Relaxed structures: InBi

In InBi, a fraction x of the Bi atoms was replaced by P. Every composition used one cell of 8 atoms with 4 of these sites, and the atoms and the lattice relaxed.

In2BiP (P4mm), relaxed in PBEsol (GPAW):
{"group": "P4mm", "cell": {"a": 4.616, "c": 4.789}, "sites": [["Bi", "1a", 0, 0, 0.6164], ["In", "2c", 0, 0.5, 0.0258], ["P", "1b", 0.5, 0.5, 0.3319]]}

InP (P4/nmm), relaxed in PBEsol (GPAW):
{"group": "P4/nmm", "origin": 2, "cell": {"a": 4.496, "c": 4.196}, "sites": [["In", "2a", 0.25, 0.75, 0], ["P", "2c", 0.25, 0.25, 0.6554]]}
